ScNi2SiAs (I4mm)

ScNi2SiAs was modelled from ScNi2SiP (I4mm) by replacing P by As.

How was it computed?
Our DFT code relaxed the cell in r2SCAN, with our DFT code's soft PAW datasets, plane waves to 500 eV, Gaussian smearing of 0.1 eV. That geometry also served for RPA@r2SCAN (VASP). A copy was also relaxed with PBEsol (our DFT code) and the machine-learned potential SevenNet-0.

Computing times, on virtual CPUs of a shared Intel Xeon server
Method | k-points | One run
r2SCAN (our DFT code) | 10×10×10 | 1.9 min on 1 CPU
PBEsol (our DFT code) | 10×10×10 | 75 s on 1 CPU
r2SCAN+rVV10 (our DFT code) | 10×10×10 | 69 s on 1 CPU
RPA@r2SCAN (VASP) | n/a | not given
SevenNet-0 | n/a | under 1 s on 1 CPU
PBEsol+DMFT (w2dynamics) | 12×12×12 | not given
One run is the wall time to compute the 5-atom cell from scratch, at fixed geometry with those k-points, plus any analysis of its bands, orbitals and charges, which differs between methods. The RPA's time for a cell covers about twenty starts of its program, on the primitive cell and several k-meshes, which count as one run. DMFT's k-points and times are for primitive cells, which can have fewer atoms, and one run covers its bands and all the iterations of its loop.

The properties listed below are for a state with no moment on Ni. The RPA's numerical error is about 5 meV per atom in a crystal with a clear gap and 15 in one without, or at times three times that, so it doesn't resolve smaller differences. Its formation energies count from magnetic elements whose own energies can be 0.1 to 0.2 eV per atom off. The density of states is a broadened average over interpolated bands, and can be 20% or more from the value at the Fermi level itself.

Where are the atoms?
Tetragonal, I4mm (No. 107), with a = 3.818 Å, c = 9.737 Å
Si 2a (0, 0, 0.627)
As 2a (0, 0, 0.386)
Sc 2a (0, 0, 0.007)
Ni 4b (0, 1/2, 0.246)

What is known of its stability?
At 0 K, PBEsol finds no imaginary vibration at the zone centre.

What does the calculation predict?
Property | r2SCAN | PBEsol | RPA@r2SCAN | SevenNet-0
Formation energy (eV/atom) | −0.799 | −0.816 | −0.707 | −0.770
Volume per atom (Å³) | 14.20 | 13.99 | n/a | 14.49
Bulk modulus (GPa) | 147 | 149 | n/a | 125
Density of states at E_F (states/eV per atom) | 0.45 | 0.47 | n/a | n/a
Shear modulus (GPa) | 62 | 61 | n/a | 19
Debye temperature from elasticity (K) | 434 | 430 | n/a | 244
Highest phonon at Γ (cm⁻¹) | n/a | 433 | n/a | 373

It has no band gap in r2SCAN, and the states at the Fermi level are mainly Ni d and Sc d. Dynamical mean-field theory (PBEsol+DMFT in w2dynamics; U = 8.5 eV and J = 0.93 eV on Ni d; a static U of 2 eV on As p) describes the paramagnet at 600 K. Such results depend on U and J, and some true Mott insulators stay metals. The paramagnet is a Fermi liquid. It has a mass enhancement of 1.2 and no large unscreened d moment.